Trigonal SrCa2Pd9 from first principles

This crystal was built from CaNi3 (R-3m) by replacing 33.3% of the Ca by Sr in an ordered pattern, then replacing Ni by Pd.

Quantum ESPRESSO relaxed the cell in PBEsol, with GBRV 1.5 ultrasoft PBEsol pseudopotentials, cutoffs of 45 Ry for the orbitals and 360 Ry for the density, and Gaussian smearing of 0.1 eV. A copy was also relaxed with the machine-learned potential MACE-MPA-0.

Computing times, on virtual CPUs of a shared Intel Xeon server
Method | k-points | One run
PBEsol (Quantum ESPRESSO) | 7×7×7 | 4.6 min on 8 CPUs
r2SCAN (VASP) | 7×7×7 | not given
MACE-MPA-0 | n/a | 1 s on 1 CPU
PBEsol+DMFT (w2dynamics) | 8×8×8 | not given
One run is the wall time to compute the 12-atom cell from scratch, at fixed geometry with those k-points, plus any analysis of its bands, orbitals and charges, which differs between methods. DMFT's k-points and times are for primitive cells, which can have fewer atoms, and one run covers its bands and all the iterations of its loop.

The density of states is a broadened average over interpolated bands, and can be 20% or more from the value at the Fermi level itself. A review of the runs doubts the density of states, as the average over energy may be far from the value at the Fermi level itself, and can even change the other way.

The crystal is trigonal (R-3m). Its primitive cell in POSCAR format:
SrCa2Pd9
1.0
-2.6758 4.6346 0
2.6758 4.6346 0
-2.6758 -1.5449 -8.7826
Sr Ca Pd
1 2 9
Direct
0 0 0
0.1408 0.7185 0.5777
0.8592 0.2815 0.4223
0.5 0 0.5
0.3329 0.3343 0.0014
0.6671 0.6657 0.9986
0.0824 0.3316 0.7456
0.9176 0.6684 0.2544
0.586 0.3316 0.7456
0.414 0.6684 0.2544
0.586 0.828 0.7456
0.414 0.172 0.2544

Property | PBEsol | MACE-MPA-0
Formation energy (eV/atom) | −0.532 | −0.562
Volume per atom (Å³) | 18.15 | 19.28
Bulk modulus (GPa) | n/a | 91
Density of states within 0.4 eV of E_F (states/eV per atom) | 0.64 | n/a

It has no band gap in PBEsol, and the states at the Fermi level are mainly Pd d. Dynamical mean-field theory (PBEsol+DMFT in w2dynamics; U = 5.1 eV and J = 0.7 eV on Pd d) describes the paramagnet at 600 K. Such results depend on U and J. The paramagnet is a Fermi liquid. It has a mass enhancement of 1.0 and no large unscreened d moment.

At 0 K, MACE-MPA-0 finds no imaginary vibration in a supercell of 48 atoms.